Relaxed structures from a DFT study of interstitial W in HfO2 (Pca21)

They can include metastable forms and reference structures, such as a clean host or a free molecule. Learned potentials proposed many of the starting structures, and made any amorphous part.

A periodic cell (Hf32O64W, charge +1, net moment 1 μB), relaxed in DD-RSH-CAM:
97
Lattice="10.4923 0 0 5.2462 -10.0601 0 5.2462 0 -10.1175" pbc="T T T"
Hf 10.664 -8.85 -10.079
Hf 18.546 -6.164 -10.11
Hf 10.664 -3.84 -10.096
Hf 8.084 -1.341 -10.062
Hf 13.346 -1.19 -10.096
Hf 16.201 -8.867 -10.012
W 13.632 -8.662 -9.884
O 12.211 -10.056 -8.901
O 9.591 -0.017 -8.943
O 19.954 -9.939 -8.82
O 11.893 -5.184 -8.825
O 17.145 -5.182 -8.836
O 9.284 -4.836 -8.841
O 14.535 -4.815 -8.842
O 12.146 -0.112 -8.8
O 13.8 -7.208 -8.351
O 6.04 -2.761 -8.393
O 11.18 -7.844 -8.268
O 16.517 -7.837 -8.263
O 8.597 -7.202 -8.344
O 11.257 -2.824 -8.343
O 8.645 -2.248 -8.298
O 13.868 -2.206 -8.296
Hf 10.305 -6.182 -7.562
Hf 15.57 -6.18 -7.574
Hf 7.7 -3.868 -7.559
Hf 12.943 -3.845 -7.55
Hf 18.278 -8.835 -7.491
Hf 5.062 -1.241 -7.503
Hf 10.381 -1.226 -7.519
Hf 12.855 -8.81 -7.341
O 9.054 -9.917 -6.276
O 14.297 -9.916 -6.34
O 6.432 -5.214 -6.306
O 11.689 -5.204 -6.3
O 14.324 -4.851 -6.312
O 9.057 -4.85 -6.3
O 6.391 -0.15 -6.297
O 11.69 -0.166 -6.31
O 14.947 -7.249 -5.866
O 7.13 -7.878 -5.752
O 9.717 -7.238 -5.826
O 7.111 -2.831 -5.814
O 12.363 -2.844 -5.801
O 4.492 -2.219 -5.783
O 9.753 -2.196 -5.761
O 12.315 -7.83 -5.625
Hf 15.867 -8.884 -5.085
Hf 10.591 -8.869 -4.981
Hf 8.025 -6.202 -5.026
Hf 13.289 -6.173 -5.01
Hf 5.409 -3.867 -5.019
Hf 10.641 -3.862 -5.019
Hf 8.019 -1.191 -5.032
Hf 13.253 -1.202 -5.028
O 9.244 -9.9 -3.777
O 14.504 -9.871 -3.803
O 6.664 -5.196 -3.774
O 11.893 -5.218 -3.774
O 9.278 -4.866 -3.78
O 14.537 -4.866 -3.781
O 6.631 -0.186 -3.789
O 11.86 -0.204 -3.811
O 5.925 -7.869 -3.347
O 8.607 -7.24 -3.305
O 13.842 -7.204 -3.258
O 5.969 -2.827 -3.271
O 11.203 -2.845 -3.262
O 3.344 -2.213 -3.284
O 8.579 -2.166 -3.265
O 11.174 -7.909 -3.198
Hf 7.63 -8.889 -2.617
Hf 12.957 -8.89 -2.543
Hf 5.089 -6.225 -2.491
Hf 10.308 -6.225 -2.504
Hf 12.94 -3.867 -2.532
Hf 7.694 -3.817 -2.52
Hf 5.071 -1.176 -2.512
Hf 10.321 -1.154 -2.518
O 8.936 -9.982 -1.309
O 6.434 -5.122 -1.267
O 3.82 -4.846 -1.266
O 9.102 -4.813 -1.279
O 6.479 -0.208 -1.252
O 1.137 -0.096 -1.28
O 14.308 -9.86 -1.248
O 11.679 -5.228 -1.247
O 7.042 -7.628 -0.977
O 12.476 -7.811 -0.799
O 12.382 -2.884 -0.78
O 4.546 -2.231 -0.779
O 9.719 -7.265 -0.706
O 4.539 -7.176 -0.708
O 7.188 -2.846 -0.711
O 9.803 -2.173 -0.747
Hf 8.004 -6.018 -0.006
Hf 10.669 -3.844 -0.006

A periodic cell (Hf32O64W), relaxed in DD-RSH-CAM:
97
Lattice="10.4923 0 0 5.2462 -10.0601 0 5.2462 0 -10.1175" pbc="T T T"
Hf 10.733 -8.842 -10.066
Hf 18.546 -6.166 -10.107
Hf 13.227 -6.061 -10.09
Hf 10.657 -3.837 -10.091
Hf 8.066 -1.341 -10.082
Hf 13.348 -1.176 -10.102
Hf 16.2 -8.844 -9.988
W 13.674 -8.663 -9.926
O 9.603 -0.035 -8.962
O 6.977 -0.001 -8.911
O 19.977 -9.939 -8.842
O 11.871 -5.194 -8.805
O 17.135 -5.183 -8.834
O 9.271 -4.824 -8.836
O 14.527 -4.796 -8.83
O 12.158 -0.106 -8.794
O 6.034 -2.762 -8.401
O 8.587 -7.182 -8.327
O 13.849 -7.194 -8.332
O 11.257 -2.823 -8.34
O 8.639 -2.245 -8.296
O 13.863 -2.195 -8.292
O 11.147 -7.849 -8.215
O 16.523 -7.832 -8.235
Hf 15.567 -6.167 -7.567
Hf 7.693 -3.861 -7.56
Hf 18.284 -8.828 -7.49
Hf 10.296 -6.166 -7.549
Hf 12.943 -3.842 -7.55
Hf 5.064 -1.239 -7.509
Hf 10.378 -1.219 -7.526
Hf 12.85 -8.785 -7.389
O 14.299 -9.904 -6.365
O 9.063 -9.912 -6.29
O 6.435 -5.205 -6.292
O 11.688 -5.198 -6.291
O 9.054 -4.842 -6.295
O 14.32 -4.845 -6.301
O 11.697 -0.166 -6.313
O 6.399 -0.149 -6.309
O 7.141 -7.879 -5.752
O 9.725 -7.225 -5.809
O 14.965 -7.234 -5.844
O 7.107 -2.821 -5.82
O 12.365 -2.839 -5.8
O 4.496 -2.218 -5.788
O 9.755 -2.189 -5.761
O 12.335 -7.833 -5.624
Hf 15.874 -8.884 -5.088
Hf 8.017 -1.175 -5.053
Hf 10.602 -8.868 -4.992
Hf 8.027 -6.206 -5.014
Hf 13.297 -6.181 -5
Hf 5.409 -3.862 -5.006
Hf 10.643 -3.856 -5.014
Hf 13.256 -1.191 -5.027
O 9.262 -9.91 -3.8
O 14.496 -9.87 -3.821
O 6.675 -5.199 -3.759
O 11.902 -5.215 -3.774
O 9.282 -4.865 -3.777
O 14.553 -4.879 -3.77
O 6.635 -0.19 -3.794
O 11.855 -0.215 -3.808
O 5.908 -7.877 -3.361
O 8.613 -7.251 -3.31
O 11.197 -2.854 -3.259
O 5.968 -2.834 -3.268
O 3.345 -2.232 -3.304
O 8.567 -2.171 -3.281
O 11.177 -7.909 -3.204
O 13.84 -7.203 -3.238
Hf 7.628 -8.894 -2.567
Hf 12.952 -8.893 -2.542
Hf 5.107 -6.242 -2.472
Hf 10.297 -6.232 -2.501
Hf 12.943 -3.874 -2.53
Hf 7.695 -3.818 -2.501
Hf 5.065 -1.174 -2.516
Hf 10.307 -1.157 -2.534
O 3.659 0 -1.358
O 14.297 -9.869 -1.267
O 6.413 -5.098 -1.259
O 3.81 -4.858 -1.261
O 9.091 -4.832 -1.272
O 1.1 -0.14 -1.28
O 11.675 -5.233 -1.248
O 6.459 -0.195 -1.25
O 7.04 -7.586 -1.051
O 12.488 -7.809 -0.798
O 12.371 -2.897 -0.783
O 4.533 -2.251 -0.788
O 9.785 -2.192 -0.761
O 9.748 -7.253 -0.717
O 4.554 -7.176 -0.675
O 7.179 -2.829 -0.708
Hf 10.652 -3.856 -0.015
